Relaxed structures from a DFT study of Ta on Li's site in LiNbO3 (R3c)

They can include metastable forms and reference structures, such as a clean host or a free molecule. Learned potentials proposed many of the starting structures, and made any amorphous part.

A periodic cell (Li15Nb16O48Ta, charge +3, net moment 1 μB), relaxed in DD-RSH-CAM:
80
Lattice="-5.1376 -8.8986 0 -10.2753 0 0 -5.1376 -2.9662 -9.2559" pbc="T T T"
Li -12.776 -7.383 -9.254
Ta -5.136 -2.972 -9.198
Nb -17.807 -10.331 -8.57
Nb -12.967 -10.218 -8.592
Nb -15.467 -6.126 -8.575
Nb -10.271 -5.932 -8.51
O -9.345 -10.684 -7.798
O -14.843 -4.333 -7.796
O -6.578 -2.768 -7.779
O -9.246 -7.218 -7.654
O -11.901 -6.181 -7.663
O -9.669 -4.406 -7.65
O -11.833 -2.776 -7.651
O -14.467 -10.615 -7.626
O -17.335 -8.861 -7.627
O -12.197 -8.858 -7.614
O -14.413 -7.252 -7.616
O -6.772 -6.146 -7.624
Li -10.251 -8.901 -7.03
Li -12.862 -4.462 -7.029
Li -7.708 -4.434 -7.031
Li -15.401 -8.908 -6.838
Nb -12.836 -7.403 -6.2
Nb -7.72 -7.415 -6.199
Nb -10.249 -2.972 -6.203
Nb -5.159 -2.974 -6.134
O -16.008 -10.352 -5.351
O -8.732 -8.722 -5.367
O -13.46 -5.874 -5.363
O -13.789 -3.167 -5.351
O -10.919 -10.35 -5.34
O -13.854 -8.693 -5.339
O -16.375 -7.653 -5.338
O -11.214 -7.625 -5.303
O -8.333 -5.894 -5.298
O -11.28 -4.27 -5.317
O -6.139 -4.286 -5.316
O -8.638 -3.209 -5.333
Li -12.888 -10.381 -4.697
Li -17.954 -10.349 -4.713
Li -15.376 -5.972 -4.716
Li -10.278 -5.931 -4.709
Nb -12.772 -4.423 -3.951
Nb -15.409 -8.899 -3.911
Nb -10.321 -8.851 -3.94
Nb -7.728 -4.527 -3.92
O -11.893 -9.118 -3.005
O -6.762 -9.132 -3.045
O -14.806 -7.378 -3.031
O -9.64 -7.4 -3.045
O -11.894 -5.728 -3.009
O -6.727 -5.749 -2.98
O -9.347 -4.688 -3.013
O -4.21 -4.671 -3.035
O -12.227 -2.926 -3.018
O -7.091 -2.942 -3.018
O -9.266 -1.293 -3.028
O -4.138 -1.301 -3.018
Li -12.863 -7.436 -2.389
Li -7.679 -7.439 -2.389
Li -5.137 -2.965 -2.351
Li -10.297 -2.95 -2.353
Nb -10.291 -5.958 -1.706
Nb -5.017 -5.807 -1.7
Nb -7.658 -1.631 -1.69
Nb -2.724 -1.446 -1.7
O -13.637 -8.888 -0.708
O -8.312 -8.855 -0.728
O -6.016 -7.365 -0.693
O -11.302 -7.27 -0.715
O -13.778 -6.154 -0.721
O -5.732 -4.428 -0.71
O -10.911 -4.296 -0.703
O -8.703 -2.76 -0.701
O -3.574 -2.752 -0.715
O -6.099 -1.717 -0.711
O -11.159 -1.525 -0.709
O -8.58 -6.14 -0.633
Li -2.6 -4.395 -0.045
Li -5.127 -0.059 -0.017
